Relaxed structures from a DFT study of C on Se's site in As2Se3 (C2/m)

They can include metastable forms and reference structures, such as a clean host or a free molecule. Learned potentials proposed many of the starting structures, and made any amorphous part.

A periodic cell (As20CSe29, charge -2), relaxed in r2SCAN+rVV10:
50
Lattice="-0.8078 0 9.4708 6.8407 -9.333 0.0162 6.8407 9.333 0.0162" pbc="T T T"
C 2.467 0.001 0.02
Se 5.002 -5.626 0.314
Se 5.126 -1.958 0.274
Se 5.125 1.96 0.272
Se 5.004 5.627 0.307
Se 11.8 0.004 0.358
As 2.69 -1.561 1.103
As 2.689 1.563 1.102
As 9.536 -3.79 1.328
As 9.47 -0.001 1.258
As 9.536 3.8 1.333
Se 7.073 -3.8 2.736
Se 6.996 0.002 2.718
Se 7.069 3.801 2.735
Se 7.12 -7.498 2.783
Se 7.117 7.503 2.783
Se 10.223 -1.844 3.146
Se 10.223 1.848 3.141
Se 3.521 -3.76 3.238
Se 3.525 3.759 3.245
Se 3.504 -0.002 3.378
As 8.127 -5.643 4.111
As 8.013 -1.878 4.057
As 8.012 1.879 4.056
As 8.124 5.644 4.104
As 1.245 0.001 4.168
As 4.738 -5.561 5.337
As 4.73 5.554 5.322
As 4.754 -1.821 5.386
As 4.749 1.82 5.385
As 11.741 0.002 5.503
Se 9.45 -0.001 6.241
Se 9.377 -3.707 6.304
Se 2.532 -1.875 6.337
Se 2.527 1.873 6.338
Se 9.378 3.71 6.307
Se 5.758 -3.761 6.715
Se 5.831 -0.001 6.676
Se 5.752 3.761 6.709
Se 5.807 -7.456 6.814
Se 5.798 7.459 6.812
As 3.35 -3.687 8.188
As 10.164 -1.888 8.17
As 10.16 1.891 8.168
As 3.347 3.684 8.185
As 3.189 0 8.338
Se 7.83 1.914 9.15
Se 7.855 -5.691 9.153
Se 7.827 -1.92 9.15
Se 7.856 5.694 9.152

A periodic cell (As20CSe29), relaxed in r2SCAN+rVV10:
50
Lattice="-0.8078 0 9.4708 6.8407 -9.333 0.0162 6.8407 9.333 0.0162" pbc="T T T"
C 2.16 -0.003 0.132
Se 4.964 -5.627 0.334
Se 4.982 -1.805 0.326
Se 4.979 1.802 0.337
Se 4.964 5.626 0.341
As 9.246 -0.002 0.988
As 2.572 -1.664 1.3
As 2.573 1.662 1.298
As 9.506 -3.833 1.493
As 9.504 3.826 1.487
Se 7.32 -0.004 2.509
Se 6.974 -7.51 2.566
Se 6.979 7.518 2.561
Se 7.053 -3.771 2.748
Se 7.054 3.77 2.744
Se 10.304 -1.953 3.13
Se 10.3 1.949 3.129
Se 3.375 -3.738 3.258
Se 3.377 3.738 3.251
Se 3.262 0.004 3.398
As 7.931 -5.661 4.038
As 0.965 0.003 4.015
As 7.929 5.659 4.036
As 8.197 -1.859 4.142
As 8.192 1.855 4.14
As 4.79 -5.522 5.328
As 4.8 5.527 5.343
As 4.845 -1.842 5.52
As 11.751 -0.003 5.461
As 4.852 1.846 5.526
Se 9.418 0.001 6.014
Se 2.554 -1.933 6.321
Se 2.561 1.939 6.319
Se 9.438 -3.613 6.422
Se 9.429 3.616 6.413
Se 5.769 -7.453 6.845
Se 5.785 -3.746 6.779
Se 5.788 3.748 6.791
Se 5.762 -0.002 6.888
Se 5.779 7.461 6.859
As 3.245 -3.556 8.237
As 10.136 -2.039 8.234
As 10.139 2.043 8.219
As 3.247 3.555 8.243
As 2.988 -0.003 8.357
Se -0.5 0.007 9.045
Se 7.68 -1.953 9.14
Se 7.678 1.952 9.15
Se 7.781 -5.824 9.18
Se 7.781 5.823 9.181

A periodic cell (As20CSe29, charge +2), relaxed in r2SCAN+rVV10:
50
Lattice="-0.8078 0 9.4708 6.8407 -9.333 0.0162 6.8407 9.333 0.0162" pbc="T T T"
Se 5.011 -5.644 0.23
Se 5.156 -1.938 0.322
Se 5.07 1.779 0.302
Se 11.827 0.016 0.396
Se 5.005 5.525 0.427
As 2.707 1.607 1.006
As 2.786 -1.764 1.217
As 9.524 3.811 1.15
As 9.495 0.008 1.254
As 9.556 -3.77 1.359
Se 7.094 7.471 2.592
Se 7.061 -7.473 2.725
Se 7.086 3.689 2.742
Se 7.004 -3.841 2.816
Se 7.006 0.004 2.791
Se 10.171 -1.953 3.157
Se 3.455 -3.712 3.268
Se 10.324 1.892 3.27
Se 3.508 3.655 3.294
Se 3.422 -0.031 3.361
As 1.135 -0.044 4.043
As 8.008 5.641 4.029
As 7.966 -1.9 4.133
As 7.973 -5.67 4.163
As 7.989 1.847 4.157
As 4.462 5.214 5.047
As 11.354 0.378 5.059
As 4.61 -5.421 5.206
As 4.705 -1.87 5.348
As 4.73 1.702 5.381
Se 9.332 -0.027 6.248
Se 9.283 -3.841 6.331
Se 2.517 -1.853 6.425
Se 2.529 1.728 6.425
Se 9.29 3.772 6.354
Se 5.632 -7.369 6.541
Se 5.668 3.664 6.566
Se 5.69 -3.742 6.715
Se 5.687 -0.095 6.837
As 10.165 1.937 8.024
As 3.226 3.628 7.998
As 3.375 -3.713 8.087
Se 0.205 -0.301 8.217
As 3.468 -0.111 8.313
As 10.484 -1.911 8.387
Se 8.123 -1.904 9.041
Se 7.818 -5.853 9.093
Se 7.833 1.89 9.15
Se 7.845 5.702 9.166
C 1.632 -0.134 9.373

A periodic cell (As20CSe29, charge +2, atomic moments summing to 1.3 μB), relaxed in r2SCAN+rVV10:
50
Lattice="-0.8078 0 9.4708 6.8407 -9.333 0.0162 6.8407 9.333 0.0162" pbc="T T T"
Se 5.008 -5.627 0.231
Se 5.113 -1.917 0.336
Se 5.007 1.813 0.291
Se 4.989 5.528 0.425
Se 11.765 0.019 0.486
As 2.647 1.618 1.032
As 9.507 3.824 1.197
As 2.765 -1.722 1.264
As 9.427 -0.001 1.265
As 9.525 -3.764 1.361
Se 7.101 7.48 2.543
Se 7.068 -7.458 2.718
Se 7.094 3.658 2.724
Se 7.009 -3.825 2.826
Se 6.963 0.024 2.875
Se 10.156 -1.928 3.118
Se 3.414 -3.731 3.219
Se 3.419 -0.032 3.197
Se 10.346 1.861 3.281
Se 3.51 3.666 3.274
As 1.129 -0.035 3.997
As 7.99 5.623 3.993
As 7.994 -5.632 4.177
As 7.973 -1.883 4.162
As 8.009 1.818 4.206
As 11.365 0.353 5.033
As 4.493 5.211 5
As 4.702 -5.452 5.28
As 4.811 -1.872 5.424
As 4.787 1.668 5.415
Se 9.328 -0.004 6.205
Se 9.318 -3.832 6.264
Se 2.582 -1.87 6.359
Se 2.532 1.75 6.358
Se 9.352 3.755 6.353
Se 5.695 -7.402 6.509
Se 5.688 3.643 6.519
Se 5.747 -3.733 6.771
Se 5.804 -0.089 6.845
As 3.198 3.608 8
As 3.364 -3.706 8.134
As 10.126 1.953 8.06
Se 0.084 -0.398 8.333
As 3.364 -0.103 8.291
As 10.52 -1.896 8.434
Se 8.148 -1.901 9.025
Se 7.8 -5.809 9.06
Se 7.836 1.905 9.115
Se 7.841 5.639 9.171
C 1.586 -0.125 9.379

A periodic cell (As20CSe29, charge +4), relaxed in r2SCAN+rVV10:
50
Lattice="-0.8078 0 9.4708 6.8407 -9.333 0.0162 6.8407 9.333 0.0162" pbc="T T T"
Se 4.975 -5.696 0.333
Se 11.817 -0.008 0.266
Se 4.992 5.682 0.267
Se 5.138 -1.952 0.542
Se 5.141 1.971 0.454
As 9.455 -3.629 1.291
As 2.646 -2.024 1.335
As 9.452 3.617 1.322
As 9.473 -0.005 1.383
As 2.617 2.031 1.399
Se 7.041 -7.466 2.714
Se 7.028 -3.727 2.723
Se 7.082 0.019 2.74
Se 6.971 3.751 2.658
Se 6.992 7.494 2.683
Se 3.298 -3.596 3.111
Se 10.255 -1.872 3.206
Se 10.205 1.94 3.22
Se 3.343 3.609 3.158
Se 3.429 -0.006 3.422
As 7.823 5.612 4.022
As 7.886 -5.569 4.089
As 8.043 -1.849 4.118
As 1.147 -0.008 4.133
As 7.967 1.91 4.092
As 4.634 1.732 5.301
As 4.787 -1.871 5.436
As 4.905 -5.574 5.494
As 11.69 0.019 5.452
As 4.864 5.579 5.453
Se 9.42 -3.838 6.268
Se 9.417 0.028 6.251
Se 9.461 3.884 6.316
Se 2.5 -1.664 6.541
Se 5.802 -0.013 6.649
Se 2.448 1.595 6.56
Se 5.82 -3.702 6.831
Se 5.709 3.692 6.763
Se 5.773 -7.474 6.873
Se 5.744 7.498 6.85
C 2.602 -0.041 7.485
As 10.149 -1.795 8.148
As 3.341 -3.909 8.213
As 10.144 1.8 8.186
As 3.366 3.881 8.176
As 4.053 -0.012 8.67
Se 7.776 -1.846 9.231
Se 7.784 1.846 9.207
Se 7.844 5.604 9.204
Se 7.812 -5.592 9.267

A periodic cell (As20CSe29, charge -1, atomic moments summing to 0.7 μB), relaxed in r2SCAN+rVV10:
50
Lattice="-0.8078 0 9.4708 6.8407 -9.333 0.0162 6.8407 9.333 0.0162" pbc="T T T"
C 2.484 -0.002 0.082
Se 5.13 -1.927 0.234
Se 5.126 1.932 0.236
Se 5.007 -5.613 0.327
Se 5.004 5.615 0.321
Se 11.783 0.001 0.36
As 2.685 -1.621 1.121
As 2.682 1.62 1.122
As 9.559 -3.776 1.348
As 9.456 0.003 1.251
As 9.562 3.781 1.348
Se 7.047 -3.798 2.736
Se 6.961 0.002 2.694
Se 7.046 3.8 2.732
Se 7.16 -7.517 2.76
Se 7.161 7.517 2.756
Se 10.182 -1.852 3.135
Se 10.18 1.856 3.134
Se 3.512 -3.773 3.234
Se 3.516 3.773 3.236
Se 3.534 -0.001 3.44
As 7.958 -1.877 4.04
As 7.956 1.878 4.04
As 8.121 -5.644 4.112
As 8.115 5.643 4.108
As 1.263 -0.001 4.184
As 4.742 1.815 5.348
As 4.761 5.568 5.349
As 4.772 -5.568 5.354
As 4.746 -1.813 5.351
As 11.767 0 5.49
Se 9.479 0.004 6.249
Se 9.386 -3.703 6.312
Se 2.541 -1.889 6.326
Se 2.535 1.888 6.322
Se 9.396 3.706 6.313
Se 5.749 -3.769 6.745
Se 5.811 0.001 6.653
Se 5.742 3.768 6.74
Se 5.811 -7.461 6.815
Se 5.806 7.46 6.815
As 3.339 -3.701 8.109
As 3.333 3.698 8.11
As 10.163 -1.887 8.18
As 10.164 1.889 8.18
As 3.237 -0.001 8.426
Se 7.837 -1.917 9.144
Se 7.837 1.916 9.14
Se 7.845 -5.779 9.173
Se 7.851 5.78 9.169

A periodic cell (As20CSe29, charge +1, atomic moments summing to 0.6 μB), relaxed in r2SCAN+rVV10:
50
Lattice="-0.8078 0 9.4708 6.8407 -9.333 0.0162 6.8407 9.333 0.0162" pbc="T T T"
Se 5.009 -5.65 0.227
Se 5.144 -1.932 0.319
Se 5.026 1.789 0.307
Se 11.785 0.021 0.473
Se 5.009 5.534 0.459
As 2.644 1.587 1.011
As 2.744 -1.743 1.217
As 9.443 0 1.23
As 9.515 3.835 1.174
As 9.545 -3.759 1.375
Se 7.091 7.471 2.59
Se 7.05 -7.468 2.748
Se 7.095 3.676 2.74
Se 7.002 -3.845 2.835
Se 6.953 0.021 2.885
Se 10.134 -1.934 3.131
Se 3.455 -3.732 3.236
Se 3.413 -0.028 3.345
Se 10.334 1.887 3.262
Se 3.519 3.655 3.26
As 8.021 5.624 4.011
As 1.137 -0.051 4.051
As 7.989 -5.657 4.174
As 7.955 -1.882 4.176
As 8.009 1.824 4.206
As 11.39 0.392 5.04
As 4.484 5.205 5.015
As 4.64 -5.435 5.212
As 4.777 -1.855 5.378
As 4.771 1.665 5.387
Se 9.339 -0.017 6.179
Se 9.32 -3.837 6.296
Se 2.567 -1.88 6.379
Se 2.538 1.753 6.38
Se 9.315 3.763 6.354
Se 5.673 -7.374 6.527
Se 5.673 3.656 6.542
Se 5.713 -3.742 6.73
Se 5.794 -0.088 6.806
As 10.141 1.974 8.025
As 3.213 3.576 8.003
As 3.394 -3.677 8.112
Se 0.077 -0.366 8.255
As 3.359 -0.11 8.31
As 10.569 -1.905 8.446
Se 8.171 -1.897 9.01
Se 7.803 -5.861 9.059
Se 7.83 1.921 9.115
Se 7.842 5.722 9.159
C 1.585 -0.15 9.375

A periodic cell (As20CSe29, charge +3, atomic moments summing to 0.6 μB), relaxed in r2SCAN+rVV10:
50
Lattice="-0.8078 0 9.4708 6.8407 -9.333 0.0162 6.8407 9.333 0.0162" pbc="T T T"
Se 11.789 -0.001 0.207
Se 4.948 -5.729 0.328
Se 4.955 5.721 0.288
Se 5.058 -2.055 0.644
Se 5.055 2.076 0.594
As 9.414 -3.635 1.277
As 2.646 -2.038 1.336
As 9.419 3.62 1.307
As 9.426 -0.009 1.371
As 2.639 2.043 1.354
Se 6.977 -3.77 2.74
Se 7.087 0.009 2.719
Se 6.947 3.789 2.711
Se 6.946 -7.496 2.767
Se 6.933 7.519 2.759
Se 3.253 -3.601 3.114
Se 3.277 3.613 3.122
Se 10.228 -1.91 3.174
Se 10.202 1.941 3.187
Se 3.412 0.005 3.444
As 7.838 -5.615 4.1
As 8.037 -1.885 4.105
As 7.988 1.907 4.086
As 7.806 5.637 4.08
As 1.108 0.008 4.162
As 4.669 1.76 5.221
As 4.77 -1.885 5.323
As 11.679 0.014 5.45
As 4.876 -5.551 5.496
As 4.868 5.551 5.482
Se 9.4 0.019 6.185
Se 9.425 -3.88 6.263
Se 5.959 -0.013 6.305
Se 9.439 3.92 6.29
Se 2.619 -1.617 6.623
Se 2.593 1.577 6.633
Se 5.812 -3.692 6.82
Se 5.747 3.695 6.793
Se 5.728 -7.471 6.881
Se 5.715 7.497 6.867
C 2.89 -0.022 7.584
As 10.119 -1.818 8.142
As 3.362 -3.845 8.233
As 10.11 1.824 8.168
As 3.388 3.833 8.202
As 4.414 -0.006 8.729
Se 7.814 -5.614 9.207
Se 7.72 -1.839 9.228
Se 7.722 1.845 9.224
Se 7.836 5.628 9.182

A periodic cell (As20CSe29, charge -2), relaxed in r2SCAN+rVV10:
50
Lattice="-0.8078 0 9.4708 6.8407 -9.333 0.0162 6.8407 9.333 0.0162" pbc="T T T"
Se 5.119 1.966 0.346
Se 5.06 5.557 0.27
Se 5.054 -5.563 0.441
Se 11.932 -0.017 0.387
Se 5.071 -1.645 0.496
As 2.561 1.943 1.128
As 9.544 3.87 1.307
As 9.371 -3.819 1.403
As 9.597 -0.014 1.395
As 2.705 -1.459 1.584
Se 6.969 7.391 2.599
Se 7.114 -3.62 2.699
Se 7.149 0.077 2.653
Se 7.057 3.771 2.686
Se 7.024 -7.45 2.916
C 2.834 -0.076 3.069
Se 3.523 3.779 3.169
Se 3.385 -3.616 3.322
Se 10.279 -1.824 3.281
Se 10.241 1.933 3.362
As 4.149 0.895 3.923
As 1.151 -0.07 4.045
As 7.946 5.659 4.045
As 8.006 -1.856 4.054
As 7.978 1.912 4.09
As 8.313 -5.885 4.384
As 4.877 -5.554 5.45
As 11.622 0.056 5.445
As 4.931 5.642 5.475
As 4.964 -1.85 5.581
Se 2.657 1.699 5.718
Se 9.493 -3.672 6.283
Se 2.691 -1.855 6.407
Se 9.43 0.069 6.419
Se 9.52 3.816 6.446
Se 5.852 -7.438 6.769
Se 5.928 -3.764 6.807
Se 5.777 3.813 6.791
Se 5.818 7.579 6.797
Se 5.831 -0.061 6.947
As 3.679 3.838 8.123
As 3.304 -3.701 8.218
As 10.183 -1.825 8.222
As 3.696 -0.006 8.267
As 10.25 1.914 8.308
Se 7.866 -1.798 9.24
Se 0.971 0.083 9.233
Se 7.891 5.607 9.157
Se 7.728 -5.57 9.258
Se 7.919 1.928 9.257

A periodic cell (As20CSe29), relaxed in r2SCAN+rVV10:
50
Lattice="-0.8078 0 9.4708 6.8407 -9.333 0.0162 6.8407 9.333 0.0162" pbc="T T T"
Se 5.15 -1.753 0.212
Se 5.086 1.841 0.199
Se 5.086 5.564 0.236
Se 4.86 -5.429 0.313
Se 11.845 0.107 0.256
As 2.631 1.862 1.117
As 9.266 3.79 1.144
As 9.53 -3.808 1.313
As 9.511 0.008 1.326
As 2.82 -1.401 2.536
Se 7.157 -3.714 2.62
Se 7.105 0.005 2.654
Se 7.033 3.705 2.826
Se 7.308 7.514 2.832
Se 7.243 -7.505 2.894
Se 3.405 -3.732 3.121
Se 10.302 -1.787 3.13
Se 10.293 1.877 3.065
Se 3.553 3.855 3.119
As 8.062 -1.859 3.972
As 8.234 -5.527 4.122
As 8.145 1.855 4.104
As 8.056 5.45 4.247
C 2.861 -0.566 4.383
As 1.014 0.251 4.654
As 4.204 0.951 4.665
As 5.177 -2.155 5.339
As 4.885 -5.651 5.36
As 5.005 5.652 5.421
As 11.73 0.024 5.469
Se 2.755 -1.882 5.881
Se 2.475 1.936 6.02
Se 9.436 3.75 6.049
Se 9.554 -3.655 6.213
Se 5.731 -0.004 6.342
Se 9.444 0.015 6.309
Se 5.785 -7.432 6.839
Se 5.897 -3.877 6.818
Se 5.773 3.792 6.757
Se 5.886 7.536 6.797
As 3.649 3.825 8.033
As 10.068 1.825 8.13
As 10.163 -1.868 8.166
As 3.325 -0.014 8.271
As 3.206 -3.545 8.467
Se 7.872 -1.892 9.081
Se 0.988 0.102 9.073
Se 7.748 1.856 9.083
Se 7.792 -5.648 9.302
Se 7.759 5.765 9.298

A periodic cell (As20CSe29, charge -1, atomic moments summing to 0.7 μB), relaxed in r2SCAN+rVV10:
50
Lattice="-0.8078 0 9.4708 6.8407 -9.333 0.0162 6.8407 9.333 0.0162" pbc="T T T"
Se 5.053 -5.507 0.225
Se 11.954 0.048 0.34
Se 5.015 -1.865 0.504
Se 5.119 1.704 0.456
Se 5.082 5.604 0.456
As 9.405 3.815 1.149
As 2.591 -1.697 1.197
As 9.569 -3.852 1.348
As 9.631 0.03 1.456
As 2.797 1.481 1.555
Se 7.016 -7.405 2.437
Se 7.061 -3.766 2.705
C 2.817 -0.299 2.747
Se 7.184 0.022 2.755
Se 7.187 3.778 2.802
Se 6.871 7.35 2.812
Se 3.495 -3.633 3.184
Se 10.372 1.908 3.288
Se 10.255 -1.91 3.407
Se 3.377 3.572 3.353
As 1.172 -0.089 3.842
As 7.906 -5.73 3.989
As 4.1 -1.244 3.959
As 7.993 -1.9 4.14
As 8.154 1.925 4.133
As 8.13 5.762 4.266
As 11.603 -0.034 5.405
As 4.996 -5.518 5.506
As 4.883 5.556 5.471
As 5.084 1.874 5.612
Se 2.527 -1.587 5.766
Se 9.549 3.805 6.305
Se 9.416 -0.025 6.409
Se 2.787 1.867 6.437
Se 9.517 -3.834 6.465
Se 5.775 -7.555 6.824
Se 5.811 7.455 6.775
Se 5.813 -3.745 6.851
Se 5.98 3.806 6.856
Se 5.905 0.068 6.951
As 3.589 -3.755 8.14
As 3.676 0.082 8.184
As 10.264 1.808 8.165
As 10.252 -1.929 8.308
As 3.368 3.688 8.26
Se 1.016 0.041 9.146
Se 7.767 5.484 9.092
Se 7.943 -5.605 9.212
Se 7.918 -1.901 9.339
Se 7.859 1.804 9.294

A periodic cell (As20CSe29, charge -4), relaxed in r2SCAN+rVV10:
50
Lattice="-0.8078 0 9.4708 6.8407 -9.333 0.0162 6.8407 9.333 0.0162" pbc="T T T"
Se 4.99 5.509 0.273
Se 5.061 -5.572 0.396
Se 11.895 -0.033 0.398
Se 5.113 -1.689 0.465
Se 4.977 1.878 0.573
As 9.562 3.919 1.218
As 9.329 -3.862 1.38
As 9.58 0.003 1.415
As 2.565 1.653 1.426
As 2.747 -1.545 1.569
Se 7.012 7.368 2.511
Se 7.072 -3.687 2.73
Se 7.103 0.045 2.68
Se 7.039 3.801 2.686
C 2.852 0.114 2.817
Se 6.94 -7.408 2.927
Se 3.48 3.769 3.137
Se 3.408 -3.593 3.335
Se 10.237 -1.845 3.283
Se 10.213 1.927 3.347
As 1.212 -0.01 3.931
As 7.947 5.679 4.016
As 7.988 -1.9 4.072
As 4.249 0.744 4.096
As 7.964 1.929 4.077
As 8.304 -5.856 4.367
As 4.863 -1.351 5.376
As 5.077 -5.494 5.529
As 11.687 0.025 5.488
As 4.994 5.548 5.52
Se 2.571 1.667 5.698
Se 9.515 -3.757 6.334
Se 2.704 -1.78 6.389
Se 9.439 0.052 6.393
Se 9.61 3.838 6.39
Se 5.862 -7.524 6.849
Se 6.01 -3.818 6.848
Se 5.813 3.801 6.779
Se 5.809 7.562 6.854
Se 5.865 0.086 7.035
As 3.455 -3.651 8.077
As 10.133 -1.825 8.238
As 3.385 3.796 8.232
As 3.66 0.023 8.349
As 10.246 1.939 8.257
Se 7.766 -5.481 9.141
Se 7.976 5.625 9.073
Se 7.827 -1.764 9.241
Se 0.991 -0.007 9.214
Se 7.91 1.942 9.24

A periodic cell (As20CSe29, charge -3, atomic moments summing to 0.6 μB), relaxed in r2SCAN+rVV10:
50
Lattice="-0.8078 0 9.4708 6.8407 -9.333 0.0162 6.8407 9.333 0.0162" pbc="T T T"
Se 5.011 5.521 0.269
Se 5.071 -5.573 0.398
Se 11.895 -0.019 0.384
Se 5.084 -1.672 0.468
Se 5.006 1.895 0.55
As 9.564 3.895 1.249
As 9.353 -3.858 1.366
As 9.568 -0.013 1.413
As 2.6 1.707 1.371
As 2.751 -1.532 1.544
Se 6.991 7.389 2.538
Se 7.082 -3.692 2.734
Se 7.116 0.04 2.677
Se 7.062 3.807 2.692
C 2.871 0.137 2.808
Se 6.975 -7.414 2.882
Se 3.481 3.736 3.123
Se 3.412 -3.558 3.335
Se 10.248 -1.858 3.282
Se 10.216 1.918 3.34
As 1.224 0.016 3.915
As 7.948 5.698 4.024
As 7.994 -1.911 4.068
As 4.244 0.717 4.072
As 7.972 1.923 4.081
As 8.304 -5.849 4.361
As 4.867 -1.436 5.426
As 5.017 -5.492 5.509
As 11.67 0.027 5.483
As 4.971 5.54 5.531
Se 2.613 1.682 5.684
Se 9.495 -3.762 6.345
Se 2.689 -1.776 6.416
Se 9.434 0.048 6.399
Se 9.568 3.846 6.398
Se 5.842 -7.496 6.838
Se 5.965 -3.799 6.819
Se 5.808 3.803 6.828
Se 5.801 7.559 6.842
Se 5.849 0.048 7.038
As 3.417 -3.675 8.108
As 10.143 -1.811 8.226
As 3.464 3.8 8.208
As 3.645 0.023 8.323
As 10.247 1.927 8.269
Se 7.951 5.63 9.119
Se 7.796 -5.534 9.183
Se 7.822 -1.775 9.229
Se 0.984 0.018 9.23
Se 7.906 1.947 9.274

A periodic cell (As20CSe29, charge -2), relaxed in r2SCAN+rVV10:
50
Lattice="-0.8078 0 9.4708 6.8407 -9.333 0.0162 6.8407 9.333 0.0162" pbc="T T T"
Se 5.06 -1.834 0.192
Se 5.057 1.835 0.191
Se 5.009 -5.568 0.332
Se 5.007 5.567 0.336
Se 11.816 -0.001 0.375
As 2.653 -1.766 1.184
As 2.65 1.764 1.184
As 9.463 0 1.279
As 9.553 -3.811 1.358
As 9.554 3.811 1.359
Se 7.001 -0.001 2.655
Se 7.115 -7.434 2.795
Se 7.058 -3.79 2.768
Se 7.061 3.787 2.768
Se 7.112 7.432 2.794
Se 3.469 0.001 3.145
Se 3.52 -3.771 3.19
Se 10.219 -1.858 3.201
Se 10.223 1.856 3.203
Se 3.516 3.768 3.188
As 7.981 -1.875 4.034
As 7.984 1.873 4.034
As 1.267 -0.003 4.089
As 8.176 -5.619 4.18
As 8.18 5.619 4.18
As 4.876 -5.527 5.458
As 11.694 -0.002 5.468
As 4.877 5.523 5.458
As 4.965 -1.53 5.594
As 4.965 1.523 5.594
Se 2.606 -1.959 6.175
Se 2.607 1.957 6.173
Se 9.458 -3.704 6.302
Se 9.467 -0.003 6.338
Se 9.459 3.702 6.302
C 5.13 -0.004 6.737
Se 5.826 -7.466 6.802
Se 5.827 7.46 6.802
Se 5.81 -3.729 6.86
Se 5.813 3.726 6.858
As 3.618 -0.001 7.968
As 3.337 -3.706 8.107
As 3.336 3.702 8.103
As 10.175 -1.882 8.216
As 10.174 1.873 8.215
Se 7.833 -1.878 9.144
Se 7.833 1.877 9.144
Se 7.833 -5.639 9.156
Se 7.832 5.633 9.158
Se 0.825 -0.003 9.269

A periodic cell (As20CSe29), relaxed in r2SCAN+rVV10:
50
Lattice="-0.8078 0 9.4708 6.8407 -9.333 0.0162 6.8407 9.333 0.0162" pbc="T T T"
Se 5.018 -5.571 0.258
Se 5.018 5.57 0.259
Se 5.225 -1.964 0.386
Se 11.894 0.001 0.355
Se 5.22 1.962 0.385
As 2.768 -1.913 1.308
As 9.494 0 1.34
As 2.764 1.906 1.309
As 9.414 -3.725 1.355
As 9.415 3.722 1.353
Se 7.015 0 2.523
Se 7.059 -3.715 2.592
Se 7.06 3.714 2.592
Se 7.195 -7.46 2.7
Se 7.2 7.454 2.7
Se 3.549 -3.692 3.105
Se 3.514 -0.004 3.107
Se 3.55 3.69 3.108
Se 10.156 -1.887 3.272
Se 10.157 1.882 3.269
As 7.848 -1.866 3.952
As 7.85 1.865 3.951
As 1.31 -0.001 4.065
As 8.252 -5.796 4.241
As 8.253 5.791 4.242
As 4.89 -5.506 5.426
As 11.693 -0.002 5.399
As 4.885 5.503 5.426
As 4.699 -1.526 5.724
As 4.699 1.525 5.724
Se 2.342 -1.943 6.084
Se 2.342 1.943 6.081
Se 9.457 -3.716 6.315
Se 9.502 -0.002 6.33
Se 9.463 3.716 6.312
Se 5.844 -7.45 6.727
Se 5.845 7.446 6.724
Se 5.746 -3.664 6.821
Se 5.743 3.662 6.823
C 4.795 -0.001 6.962
As 3.267 -3.927 8.11
As 3.265 3.924 8.112
As 10.226 -1.813 8.216
As 10.227 1.808 8.215
As 3.889 -0.002 8.595
Se 1.481 -0.001 8.867
Se 7.875 -1.825 9.141
Se 7.875 1.82 9.142
Se 7.813 -5.556 9.208
Se 7.815 5.55 9.204

A periodic cell (As20CSe29, charge -1, atomic moments summing to 0.6 μB), relaxed in r2SCAN+rVV10:
50
Lattice="-0.8078 0 9.4708 6.8407 -9.333 0.0162 6.8407 9.333 0.0162" pbc="T T T"
Se 5.091 -1.842 0.188
Se 5.088 1.84 0.19
Se 5.009 -5.536 0.307
Se 5.002 5.528 0.307
Se 11.85 -0.003 0.378
As 2.612 -1.81 1.233
As 2.611 1.807 1.231
As 9.488 0.001 1.282
As 9.516 -3.787 1.376
As 9.524 3.78 1.37
Se 7 0 2.605
Se 7.06 -3.754 2.713
Se 7.068 3.752 2.711
Se 7.159 -7.435 2.762
Se 7.158 7.427 2.756
Se 3.487 0 3.146
Se 3.515 -3.768 3.167
Se 10.205 -1.859 3.208
Se 10.21 1.856 3.209
Se 3.513 3.764 3.165
As 7.938 -1.865 3.996
As 7.944 1.861 3.996
As 1.306 -0.004 4.12
As 8.195 -5.641 4.203
As 8.196 5.637 4.201
As 4.907 -5.528 5.45
As 11.782 -0.004 5.47
As 4.902 5.526 5.452
As 4.824 -1.544 5.6
As 4.825 1.539 5.597
Se 2.494 -1.947 6.139
Se 2.492 1.942 6.129
Se 9.478 -3.693 6.297
Se 9.553 -0.004 6.325
Se 9.485 3.686 6.296
Se 5.874 -7.449 6.801
Se 5.769 -3.696 6.847
C 4.98 0 6.772
Se 5.763 3.692 6.847
Se 5.874 7.441 6.804
As 3.309 -3.788 8.107
As 3.303 3.781 8.108
As 10.191 -1.858 8.207
As 3.644 -0.001 8.171
As 10.195 1.847 8.206
Se 7.856 -1.86 9.125
Se 7.857 1.857 9.123
Se 7.799 -5.616 9.187
Se 7.806 5.609 9.187
Se 0.866 -0.003 9.252

A periodic cell (As20CSe29, charge -2), relaxed in r2SCAN+rVV10:
50
Lattice="-0.8078 0 9.4708 6.8407 -9.333 0.0162 6.8407 9.333 0.0162" pbc="T T T"
Se 1.906 0.022 0.03
Se 5.327 1.705 0.143
Se 5.196 -1.874 0.193
Se 5.065 -5.526 0.313
Se 5.002 5.533 0.384
Se 11.888 0.046 0.455
As 9.455 -3.812 1.139
As 2.653 -1.996 1.267
As 9.459 3.762 1.294
As 9.596 -0.007 1.353
As 2.919 1.507 2.097
Se 7.392 -7.405 2.72
Se 7.007 -3.687 2.689
Se 6.996 -0.001 2.665
Se 7.048 3.706 2.658
Se 7.342 7.542 2.879
Se 3.499 -3.958 3.178
Se 10.232 -1.794 3.223
Se 10.177 1.808 3.18
Se 3.434 3.921 3.368
C 3.238 0.405 3.799
As 7.999 -1.841 4.031
As 7.937 1.889 4.04
As 7.99 -5.466 4.111
As 8.184 5.604 4.183
As 4.392 -1.169 4.357
As 1.463 -0.028 4.587
As 4.289 1.808 5.064
As 4.985 -5.677 5.479
As 11.849 -0.051 5.511
As 5.036 5.569 5.475
Se 2.589 -1.915 5.841
Se 5.568 -0.04 6.226
Se 9.601 -3.664 6.345
Se 9.552 3.631 6.261
Se 9.561 -0.023 6.362
Se 2.32 1.968 6.426
Se 5.866 3.727 6.682
Se 5.792 -3.846 6.81
Se 5.904 -7.552 6.872
Se 5.958 7.504 6.884
As 3.685 -3.795 8.128
As 10.226 -1.934 8.163
As 10.193 1.792 8.195
As 3.451 0.018 8.274
As 3.451 3.608 8.255
Se 7.902 -1.906 9.052
Se 7.886 1.832 9.051
Se 7.976 -5.705 9.238
Se 7.765 5.676 9.287
